Relaxed structures: InGaSe2

Biaxial strain was applied to InGaSe2 in the (0001) plane. Positive strain is tensile. Indices refer to the conventional cell of the ordered crystal (R3m). The atoms and the rest of the lattice relaxed, so that the only stress is the imposed one.

InGaSe2 (R3m), -0.8% biaxial strain in the (0001) plane, relaxed in PBE+D3(BJ) (VASP):
{"group": "R3m", "cell": {"a": 3.865, "c": 24.505}, "sites": [["Ga", "3a", 0, 0, 0.8879], ["In", "3a", 0, 0, 0.9949], ["Se", "3a", 0, 0, 0.1748], ["Se", "3a", 0, 0, 0.3847]]}

InGaSe2 (R3m), -1.6% biaxial strain in the (0001) plane, relaxed in PBE+D3(BJ) (VASP):
{"group": "R3m", "cell": {"a": 3.834, "c": 24.634}, "sites": [["Ga", "3a", 0, 0, 0.8882], ["In", "3a", 0, 0, 0.9946], ["Se", "3a", 0, 0, 0.1747], ["Se", "3a", 0, 0, 0.3848]]}

InGaSe2 (R3m), -2.4% biaxial strain in the (0001) plane, relaxed in PBE+D3(BJ) (VASP):
{"group": "R3m", "cell": {"a": 3.803, "c": 24.757}, "sites": [["Ga", "3a", 0, 0, 0.8885], ["In", "3a", 0, 0, 0.9942], ["Se", "3a", 0, 0, 0.1747], ["Se", "3a", 0, 0, 0.3849]]}

InGaSe2 (R3m), -2.4% biaxial strain in the (0001) plane, other dimensions held, relaxed in PBE+D3(BJ) (VASP):
{"group": "R3m", "cell": {"a": 3.803, "c": 24.382}, "sites": [["Ga", "3a", 0, 0, 0.8878], ["In", "3a", 0, 0, 0.9948], ["Se", "3a", 0, 0, 0.1735], ["Se", "3a", 0, 0, 0.3862]]}
